Relaxed structures: MgZnSnO4

In MgZnSnO4, a fraction x of the Mg atoms was replaced by Cd. Every composition used one cell of 14 atoms with 2 of these sites, and the atoms and the lattice relaxed.

CdZnSnO4 (Imma), relaxed in PBEsol (GPAW):
{"group": "Imma", "cell": {"a": 6.247, "b": 6.386, "c": 8.861}, "sites": [["Cd", "4c", 0.25, 0.25, 0.25], ["O", "8h", 0, 0.0029, 0.7339], ["O", "8i", 0.236, 0.25, 0.5061], ["Sn", "4e", 0, 0.25, 0.8681], ["Zn", "4b", 0, 0, 0.5]]}
